Relaxed structures: Ti2Ta2Nb2C3

A uniaxial stress strained Ti2Ta2Nb2C3 along [100]. Positive strain is tensile. Indices refer to the conventional cell of the ordered crystal (C2/m). The atoms and the rest of the lattice relaxed, so that the only stress is the imposed one.

Ti2Ta2Nb2C3 (C2/m), -1.5% uniaxial strain along [100], relaxed in r2SCAN (VASP):
{"group": "C2/m", "cell": {"a": 10.766, "b": 3.141, "c": 7.578, "beta": 106.46}, "sites": [["C", "2a", 0, 0, 0], ["C", "4i", 0.1671, 0.5, 0.3331], ["Nb", "4i", 0.0185, 0, 0.2873], ["Ta", "4i", 0.1869, 0.5, 0.6257], ["Ti", "4i", 0.144, 0.5, 0.0433]]}

Ti2Ta2Nb2C3 (C2/m), -1.5% uniaxial strain along [100], relaxed in PBEsol (GPAW):
{"group": "C2/m", "cell": {"a": 10.527, "b": 3.133, "c": 7.647, "beta": 107.54}, "sites": [["C", "2a", 0, 0, 0], ["C", "4i", 0.1668, 0.5, 0.3316], ["Nb", "4i", 0.0168, 0, 0.2819], ["Ta", "4i", 0.1838, 0.5, 0.6196], ["Ti", "4i", 0.1462, 0.5, 0.048]]}

Ti2Ta2Nb2C3 (C2/m), -0.75% uniaxial strain along [100], relaxed in r2SCAN (VASP):
{"group": "C2/m", "cell": {"a": 10.849, "b": 3.135, "c": 7.538, "beta": 106.18}, "sites": [["C", "2a", 0, 0, 0], ["C", "4i", 0.1669, 0.5, 0.3335], ["Nb", "4i", 0.0191, 0, 0.2894], ["Ta", "4i", 0.1882, 0.5, 0.628], ["Ti", "4i", 0.143, 0.5, 0.0417]]}

Ti2Ta2Nb2C3 (C2/m), -0.75% uniaxial strain along [100], relaxed in PBEsol (GPAW):
{"group": "C2/m", "cell": {"a": 10.607, "b": 3.127, "c": 7.607, "beta": 107.32}, "sites": [["C", "2a", 0, 0, 0], ["C", "4i", 0.1668, 0.5, 0.3318], ["Nb", "4i", 0.0176, 0, 0.2838], ["Ta", "4i", 0.1848, 0.5, 0.6216], ["Ti", "4i", 0.1453, 0.5, 0.0463]]}

Ti2Ta2Nb2C3 (C2/m), +0.75% uniaxial strain along [100], relaxed in r2SCAN (VASP):
{"group": "C2/m", "cell": {"a": 11.016, "b": 3.122, "c": 7.457, "beta": 105.57}, "sites": [["C", "2a", 0, 0, 0], ["C", "4i", 0.1664, 0.5, 0.3345], ["Nb", "4i", 0.0201, 0, 0.2938], ["Ta", "4i", 0.1913, 0.5, 0.6327], ["Ti", "4i", 0.1409, 0.5, 0.0384]]}

Ti2Ta2Nb2C3 (C2/m), +0.75% uniaxial strain along [100], relaxed in PBEsol (GPAW):
{"group": "C2/m", "cell": {"a": 10.767, "b": 3.115, "c": 7.528, "beta": 106.78}, "sites": [["C", "2a", 0, 0, 0], ["C", "4i", 0.1666, 0.5, 0.3324], ["Nb", "4i", 0.0193, 0, 0.2877], ["Ta", "4i", 0.1869, 0.5, 0.6259], ["Ti", "4i", 0.1433, 0.5, 0.0429]]}

Ti2Ta2Nb2C3 (C2/m), +1.5% uniaxial strain along [100], relaxed in r2SCAN (VASP):
{"group": "C2/m", "cell": {"a": 11.099, "b": 3.116, "c": 7.421, "beta": 105.32}, "sites": [["C", "2a", 0, 0, 0], ["C", "4i", 0.1663, 0.5, 0.3347], ["Nb", "4i", 0.0208, 0, 0.2958], ["Ta", "4i", 0.1926, 0.5, 0.6348], ["Ti", "4i", 0.1398, 0.5, 0.0367]]}

Ti2Ta2Nb2C3 (C2/m), +1.5% uniaxial strain along [100], relaxed in PBEsol (GPAW):
{"group": "C2/m", "cell": {"a": 10.846, "b": 3.109, "c": 7.485, "beta": 106.45}, "sites": [["C", "2a", 0, 0, 0], ["C", "4i", 0.1664, 0.5, 0.3328], ["Nb", "4i", 0.02, 0, 0.2898], ["Ta", "4i", 0.1882, 0.5, 0.6283], ["Ti", "4i", 0.1422, 0.5, 0.0411]]}

Ti2Ta2Nb2C3 (C2/m), +1.5% uniaxial strain along [100], other dimensions held, relaxed in r2SCAN (VASP):
{"group": "C2/m", "cell": {"a": 11.097, "b": 3.128, "c": 7.505, "beta": 106.11}, "sites": [["C", "2a", 0, 0, 0], ["C", "4i", 0.1664, 0.5, 0.3347], ["Nb", "4i", 0.0201, 0, 0.2932], ["Ta", "4i", 0.1915, 0.5, 0.6319], ["Ti", "4i", 0.1405, 0.5, 0.0395]]}

Ti2Ta2Nb2C3 (C2/m), +1.5% uniaxial strain along [100], other dimensions held, relaxed in PBEsol (GPAW):
{"group": "C2/m", "cell": {"a": 10.847, "b": 3.121, "c": 7.579, "beta": 107.31}, "sites": [["C", "2a", 0, 0, 0], ["C", "4i", 0.1665, 0.5, 0.3326], ["Nb", "4i", 0.0193, 0, 0.287], ["Ta", "4i", 0.1871, 0.5, 0.625], ["Ti", "4i", 0.1429, 0.5, 0.0441]]}
